Relaxed structures: HfSe2

A second layer was laid on a sheet of HfSe2, in different stackings. The atoms and the in-plane lattice relaxed, and the threefold axis kept the layers from sliding.

A sheet of HfSe2, relaxed in PBE+D3(BJ) (GPAW):
3
Lattice="3.6376 0 0 -1.8188 3.1502 0 0 0 16.3541" pbc="T T F"
Se 0 2.1 6.491
Hf 1.819 1.05 8.177
Se 0 2.1 9.864

A sheet of HfSe2, two layers, parallel, Se over Se, relaxed in PBE+D3(BJ) (GPAW):
6
Lattice="3.6317 0 0 -1.8159 3.1452 0 0 0 23.446" pbc="T T F"
Se 1.816 1.048 6.551
Hf 0 0 8.242
Se 1.816 1.048 9.925
Se 1.816 1.048 13.521
Hf 0 0 15.204
Se 1.816 1.048 16.895

A sheet of HfSe2, two layers, turned 180°, Se over Hf, relaxed in PBE+D3(BJ) (GPAW):
6
Lattice="3.6343 0 0 -1.8171 3.1474 0 0 0 22.746" pbc="T T F"
Se 1.817 1.049 6.469
Hf 0 0 8.156
Se 1.817 1.049 9.84
Se 0 0 12.906
Hf 1.817 1.049 14.59
Se 0 0 16.277

A sheet of HfSe2, two layers, turned 180°, Se over Se, relaxed in PBE+D3(BJ) (GPAW):
6
Lattice="3.6317 0 0 -1.8158 3.1451 0 0 0 23.446" pbc="T T F"
Se 1.816 1.048 6.547
Hf 0 0 8.237
Se 1.816 1.048 9.922
Se 1.816 1.048 13.524
Hf 0 2.097 15.209
Se 1.816 1.048 16.899

A sheet of HfSe2, two layers, turned 180°, Se over a hollow, relaxed in PBE+D3(BJ) (GPAW):
6
Lattice="3.6318 0 0 -1.8159 3.1453 0 0 0 22.746" pbc="T T F"
Se 1.816 1.048 6.543
Hf 0 0 8.233
Se 1.816 1.048 9.915
Se 0 2.097 12.831
Hf 0 0 14.514
Se 0 2.097 16.203
